Relaxed structures: Bi2O3

The amount of Ge in Bi2O3 was varied, by putting it in place of one Bi atom in cells of 40 and 20 atoms. In each cell the atoms and the lattice relaxed.

Bi2O3 (Pbcn), relaxed in r2SCAN:
{"group": "Pbcn", "cell": {"a": 12.098, "b": 5.282, "c": 5.512}, "sites": [["Bi", "8d", 0.1247, 0.2055, 0.4465], ["O", "4c", 0, 0.0463, 0.75], ["O", "8d", 0.2005, 0.1169, 0.0898]]}

Ge substituting for Bi in Bi2O3 (Pbcn), 6.25% Ge, relaxed in r2SCAN:
40
Lattice="-0.0226 5.466 5.5333 0.2246 -5.4455 5.5112 11.67 -0.2639 0.2042" pbc="T T T"
O 11.661 -0.532 1.713
O 9.161 0.219 2.432
Bi 4.491 -1.635 2.479
Bi 1.481 1.119 2.569
Bi 7.291 1.54 3.06
Bi 10.188 -1.415 3.241
O 2.446 -0.573 3.33
O 3.512 2.2 3.288
O 3.627 -3.213 3.514
O 5.902 3.045 4.202
O 6.395 -2.435 4.304
O 11.538 -0.131 4.499
O 8.37 2.153 4.791
O 8.421 -3.81 5.054
O 8.703 -0.931 5.196
Bi 4.411 1.626 5.249
Bi 1.519 -1.101 5.284
Bi 1.437 4.405 5.327
Bi 4.593 -3.663 5.393
O 9.391 4.55 5.363
Ge 7.699 -2.312 5.774
Bi 7.394 3.676 5.929
O 2.393 0.654 6.018
O 2.612 -4.778 6.14
Bi 10.396 -4.567 6.082
O 3.652 -1.98 6.183
Bi 10.068 0.763 6.16
O 3.483 3.324 6.151
O 6.251 -2.637 6.852
O 5.821 2.305 7.047
O 11.735 -0.55 7.207
O 8.703 -2.593 7.398
O 8.492 2.691 7.567
Bi 1.5 1.131 8.021
Bi 4.566 -1.434 8.108
O 9.297 0.148 8.148
Bi 7.324 1.332 8.651
O 2.583 -0.541 8.849
Bi 10.405 -1.468 8.884
O 0.199 0.287 9.72

Ge substituting for Bi in Bi2O3 (Pbcn), 6.25% Ge, relaxed in PBEsol:
40
Lattice="-0.0384 5.4846 5.5398 0.2109 -5.5093 5.5616 11.448 -0.2739 0.1792" pbc="T T T"
O 11.448 -0.663 1.701
O 8.899 0.102 2.387
Bi 4.415 -1.634 2.517
Bi 1.414 1.116 2.589
Bi 7.126 1.518 3.036
Bi 9.994 -1.478 3.251
O 3.342 2.298 3.347
O 2.481 -0.51 3.408
O 3.474 -3.191 3.552
O 5.81 3.088 4.175
O 6.269 -2.446 4.329
O 11.301 -0.098 4.469
O 8.226 2.087 4.792
O 8.352 -3.807 4.994
O 8.537 -0.938 5.227
Bi 1.488 -1.104 5.329
Bi 4.285 1.629 5.257
Bi 1.419 4.408 5.308
O 9.16 4.555 5.287
Bi 4.463 -3.717 5.41
Ge 7.569 -2.371 5.787
Bi 7.244 3.648 5.938
Bi 10.199 -4.666 6.133
O 2.374 0.659 6.103
Bi 9.782 0.724 6.145
O 2.569 -4.852 6.207
O 3.526 -2.03 6.246
O 3.386 3.36 6.18
O 6.131 -2.735 6.883
O 5.67 2.243 7.077
O 11.505 -0.583 7.219
O 8.599 -2.735 7.391
O 8.378 2.594 7.536
O 8.995 0.019 8.091
Bi 1.459 1.154 8.095
Bi 4.482 -1.459 8.156
Bi 7.142 1.287 8.666
Bi 10.203 -1.531 8.869
O 2.584 -0.478 8.937
O 0.159 0.287 9.767

Ge substituting for Bi in Bi2O3 (Pbcn), 12.5% Ge, relaxed in r2SCAN:
20
Lattice="-0.2335 5.633 0.0179 0.1595 0.0168 5.5242 11.2969 -0.5262 0.3275" pbc="T T T"
Ge 7.199 3.059 0.344
O 2.277 0.61 0.592
Bi 9.674 0.579 0.756
O 3.197 3.455 0.763
O 5.796 2.705 1.454
O 8.263 2.534 1.896
O 11.008 4.744 1.869
Bi 1.352 1.099 2.538
Bi 4.148 4.097 2.578
O 8.762 -0.086 2.66
Bi 7.016 1.336 3.152
O 2.253 5.048 3.356
O 3.444 2.351 3.483
Bi 9.629 3.912 3.457
O 6.093 3.093 4.427
O 11.274 -0.369 4.594
O 8.178 1.73 4.942
Bi 1.296 4.5 5.336
Bi 4.329 1.813 5.384
O 8.336 4.502 5.443

Ge substituting for Bi in Bi2O3 (Pbcn), 12.5% Ge, relaxed in PBEsol:
20
Lattice="-0.2272 5.6495 0.0122 0.1273 0.0101 5.5361 11.1353 -0.5218 0.2677" pbc="T T T"
Ge 7.11 3.077 0.287
O 2.284 0.583 0.634
Bi 9.539 0.569 0.705
O 3.104 3.446 0.759
O 5.705 2.685 1.408
O 8.174 2.541 1.833
O 10.849 4.731 1.808
O 8.564 -0.117 2.584
Bi 1.338 1.114 2.564
Bi 4.094 4.101 2.573
Bi 6.884 1.337 3.094
Bi 9.472 3.921 3.408
O 2.262 5.111 3.414
O 3.313 2.362 3.465
O 5.958 3.118 4.385
O 11.083 -0.322 4.542
O 8.084 1.764 4.869
Bi 4.227 1.796 5.362
Bi 1.262 4.496 5.352
O 8.184 4.543 5.382
